Crystal record: Ta4CN (P-3m1)

The starting structure is that of Ta2N (P-3m1), with 1/2 of the N replaced by C in one ordered arrangement.

Method
GPAW relaxed the cell in PBEsol, with GPAW's PBE PAW data sets, plane waves to 850 eV, Gaussian smearing of 0.1 eV. A copy was also relaxed with the machine-learned potential PET-MAD-S 1.6.

Computing times, on virtual CPUs of a shared server
Method | k-points | One run
PBEsol (GPAW) | 13×13×4 | 2.5 min on 4 CPUs
r2SCAN (VASP) | 13×13×4 | not given
PET-MAD-S 1.6 | n/a | under 1 s on 1 CPU
One run is the wall time to compute the 6-atom cell from scratch, at fixed geometry with those k-points, plus any analysis of its bands, orbitals and charges, which differs between methods.

The density of states is a broadened average over interpolated bands, and can be 20% or more from the value at the Fermi level itself. The formation energy's elemental references include diamond-cubic C.

Properties
Method | Formation energy (eV/atom) | Volume per atom (Å³) | Bulk modulus (GPa) | Density of states at E_F (states/eV per atom)
PBEsol | −0.806 | 13.43 | n/a | 0.35
PET-MAD-S 1.6 | −0.825 | 13.61 | 231 | n/a

It has no band gap in PBEsol, and the states at the Fermi level are mainly Ta d.

Stability
At 0 K, PET-MAD-S 1.6 finds no imaginary vibration in a supercell of 24 atoms.

Structure
data_Ta4CN
_symmetry_space_group_name_H-M 'P-3m1'
_symmetry_Int_Tables_number 164
_cell_length_a 3.096
_cell_length_b 3.096
_cell_length_c 9.709
_cell_angle_alpha 90
_cell_angle_beta 90
_cell_angle_gamma 120
loop_
_atom_site_label
_atom_site_fract_x
_atom_site_fract_y
_atom_site_fract_z
C1 0 0 0
N1 0 0 0.5
Ta1 0.6667 0.3333 0.3748
Ta2 0.3333 0.6667 0.1282